Relaxed structures: Mg3N2

In Mg3N2, every Mg atom was replaced by Zn or Cd. Each began in the structure of Mg3N2, and the atoms and the lattice relaxed within its symmetry.

Mg3N2 (P-3m1), relaxed in LDA (our DFT code):
{"group": "P-3m1", "cell": {"a": 3.385, "c": 5.579}, "sites": [["Mg", "1a", 0, 0, 0], ["Mg", "2d", "1/3", "2/3", 0.3423], ["N", "2d", "1/3", "2/3", 0.7564]]}

Mg3N2 (P-3m1), relaxed in vdW-DF3-opt1 (Quantum ESPRESSO):
{"group": "P-3m1", "cell": {"a": 3.419, "c": 5.665}, "sites": [["Mg", "1a", 0, 0, 0], ["Mg", "2d", "1/3", "2/3", 0.3422], ["N", "2d", "1/3", "2/3", 0.7565]]}

Zn3N2 (P-3m1), unstable to distortion according to a learned potential, relaxed in r2SCAN (VASP):
{"group": "P-3m1", "cell": {"a": 3.34, "c": 5.667}, "sites": [["N", "2d", "1/3", "2/3", 0.7633], ["Zn", "1a", 0, 0, 0], ["Zn", "2d", "1/3", "2/3", 0.3424]]}

Zn3N2 (P-3m1), unstable to distortion according to a learned potential, relaxed in PBEsol (GPAW):
{"group": "P-3m1", "cell": {"a": 3.331, "c": 5.601}, "sites": [["N", "2d", "1/3", "2/3", 0.7639], ["Zn", "1a", 0, 0, 0], ["Zn", "2d", "1/3", "2/3", 0.3426]]}

Zn3N2 (P-3m1), unstable to distortion according to a learned potential, relaxed in LDA (our DFT code):
{"group": "P-3m1", "cell": {"a": 3.294, "c": 5.537}, "sites": [["N", "2d", "1/3", "2/3", 0.7636], ["Zn", "1a", 0, 0, 0], ["Zn", "2d", "1/3", "2/3", 0.3424]]}

Zn3N2 (P-3m1), unstable to distortion according to a learned potential, relaxed in r2SCAN+D3(BJ)-ATM (our DFT code):
{"group": "P-3m1", "cell": {"a": 3.327, "c": 5.63}, "sites": [["N", "2d", "1/3", "2/3", 0.7636], ["Zn", "1a", 0, 0, 0], ["Zn", "2d", "1/3", "2/3", 0.3428]]}

Cd3N2 (P-3m1), unstable to distortion according to a learned potential, relaxed in r2SCAN (VASP):
{"group": "P-3m1", "cell": {"a": 3.706, "c": 6.427}, "sites": [["Cd", "1a", 0, 0, 0], ["Cd", "2d", "1/3", "2/3", 0.3425], ["N", "2d", "1/3", "2/3", 0.777]]}

Cd3N2 (P-3m1), unstable to distortion according to a learned potential, relaxed in PBEsol (GPAW):
{"group": "P-3m1", "cell": {"a": 3.666, "c": 6.342}, "sites": [["Cd", "1a", 0, 0, 0], ["Cd", "2d", "1/3", "2/3", 0.3429], ["N", "2d", "1/3", "2/3", 0.7789]]}

Cd3N2 (P-3m1), unstable to distortion according to a learned potential, relaxed in LDA (our DFT code):
{"group": "P-3m1", "cell": {"a": 3.63, "c": 6.262}, "sites": [["Cd", "1a", 0, 0, 0], ["Cd", "2d", "1/3", "2/3", 0.3433], ["N", "2d", "1/3", "2/3", 0.7792]]}

Cd3N2 (P-3m1), unstable to distortion according to a learned potential, relaxed in vdW-DF3-opt1 (Quantum ESPRESSO):
{"group": "P-3m1", "cell": {"a": 3.681, "c": 6.444}, "sites": [["Cd", "1a", 0, 0, 0], ["Cd", "2d", "1/3", "2/3", 0.3434], ["N", "2d", "1/3", "2/3", 0.781]]}

Cd3N2 (P-3m1), unstable to distortion according to a learned potential, relaxed in r2SCAN+D3(BJ)-ATM (our DFT code):
{"group": "P-3m1", "cell": {"a": 3.677, "c": 6.389}, "sites": [["Cd", "1a", 0, 0, 0], ["Cd", "2d", "1/3", "2/3", 0.343], ["N", "2d", "1/3", "2/3", 0.7777]]}
